Computed properties of TiWCu3Ni3 (Pmm2)

This crystal was built from TiWRu3Ni3 (Pmm2; itself made from TaCo3 by substitution) by replacing Ru by Cu.

Structure relaxed by PBE in the program Quantum ESPRESSO. Relaxed separately: the machine-learned potential PET-OMat-S.

Computing times, on virtual CPUs of a shared server
Method | k-points | One run
PBE (Quantum ESPRESSO) | 10×11×5 | 7.4 min on 8 CPUs
rSCAN (VASP) | 10×11×5 | not given
PET-OMat-S | n/a | under 1 s on 1 CPU
One run is the wall time to compute the 8-atom cell from scratch, at fixed geometry with those k-points, plus any analysis of its bands, orbitals and charges, which differs between methods.

The cell's proportions changed by 63% as it relaxed. A machine-learned potential finds that this structure, once disturbed, distorts and gains at least 73 meV per atom. The density of states is a broadened average over interpolated bands, and can be 20% or more from the value at the Fermi level itself. The properties listed below are for a state with no moment on Ni.

Property | PBE | PET-OMat-S
Formation energy (eV/atom) | 0.083 | 0.089
Volume per atom (Å³) | 12.68 | 12.61
Density of states at E_F (states/eV per atom) | 0.86 | n/a

It has no band gap in PBE.

At 0 K, PET-OMat-S finds it unstable, with imaginary vibration at the zone centre (down to 100i cm⁻¹). In PBE it is unstable against its elements.

The crystal is orthorhombic (Pmm2). Its primitive cell in POSCAR format:
TiWCu3Ni3
1.0
0 4.2585 0
0 0 4.3517
5.4741 0 0
Ti Ni Cu W
1 3 3 1
Direct
0 0 0.5007
0.5 0 0.2447
0.5 0 0.7513
0 0.5 0.7576
0.5 0.5 0.9992
0 0.5 0.2494
0.5 0.5 0.5027
0 0 0.9944